Relaxed structures: UOS

Films of UOS with (100) faces were cut to different thicknesses. Each has the bulk's composition, and bare surfaces. The in-plane lattice was held at the bulk's, and all atoms relaxed.

UOS (P4/nmm), spin-polarized, relaxed in PBEsol:
{"group": "P4/nmm", "origin": 2, "cell": {"a": 3.74, "c": 6.62}, "sites": [["O", "2a", 0.25, 0.75, 0], ["S", "2c", 0.25, 0.25, 0.3657], ["U", "2c", 0.25, 0.25, 0.7975]]}

The (100) surface of UOS (P4/nmm), 3.7 Å film, spin-polarized, relaxed in PBEsol:
6
Lattice="3.7404 0 0 0 6.6201 0 0 0 14.8702" pbc="T T F"
S 0 2.772 6.034
O 1.87 6.063 6.627
U 0 5.112 7.383
U 1.87 1.508 7.487
O 0 0.557 8.243
S 1.87 3.848 8.836

The (100) surface of UOS (P4/nmm), 5.6 Å film, spin-polarized, relaxed in PBEsol:
9
Lattice="3.7404 0 0 0 6.6201 0 0 0 16.7404" pbc="T T F"
O 1.87 5.817 5.726
S 0 2.595 6.507
U 0 5.371 6.59
O 0 0.257 8.37
U 1.87 1.823 8.37
S 1.87 4.534 8.37
S 0 2.595 10.234
U 0 5.371 10.15
O 1.87 5.817 11.014

The (100) surface of UOS (P4/nmm), 7.5 Å film, spin-polarized, relaxed in PBEsol:
12
Lattice="3.7404 0 0 0 6.6201 0 0 0 18.6106" pbc="T T F"
S 0 2.467 6.349
O 1.87 6.144 6.384
U 0 5.128 6.882
U 1.87 1.378 8.036
O 0 0.056 8.326
S 1.87 4.187 8.602
S 0 2.433 10.008
O 1.87 6.564 10.285
U 0 5.242 10.574
U 1.87 1.492 11.729
O 0 0.476 12.226
S 1.87 4.153 12.262

The (100) surface of UOS (P4/nmm), 9.4 Å film, spin-polarized, relaxed in PBEsol:
15
Lattice="3.7404 0 0 0 6.6201 0 0 0 20.4808" pbc="T T F"
O 1.87 5.637 5.843
S 0 2.485 6.461
U 0 5.151 6.685
O 0 0.172 8.2
U 1.87 1.638 8.329
S 1.87 4.387 8.522
O 1.87 0.276 10.24
S 0 2.595 10.24
U 0 5.608 10.24
S 1.87 4.387 11.959
U 1.87 1.638 12.152
O 0 0.172 12.281
U 0 5.151 13.796
S 0 2.485 14.019
O 1.87 5.637 14.637
